Relaxed structures: MgZr2O5

Films of MgZr2O5 with (001) faces were cut to different thicknesses. Each has the bulk's composition, and bare surfaces. Indices refer to the conventional cell of the ordered crystal (Cmcm). The in-plane lattice was held at the bulk's, and all atoms relaxed.

The (001) surface of MgZr2O5 (Cmcm), 5.2 Å film, relaxed in PBEsol (GPAW):
8
Lattice="3.9551 0 0 -1.9775 5.1647 0 0 0 16.7808" pbc="T T F"
O 1.978 1.831 6.237
Zr 0 1.391 6.6
O 1.978 4.771 6.973
O 0 2.401 8.39
Mg 1.978 3.426 8.39
O 1.978 4.771 9.808
Zr 0 1.391 10.181
O 1.978 1.831 10.544
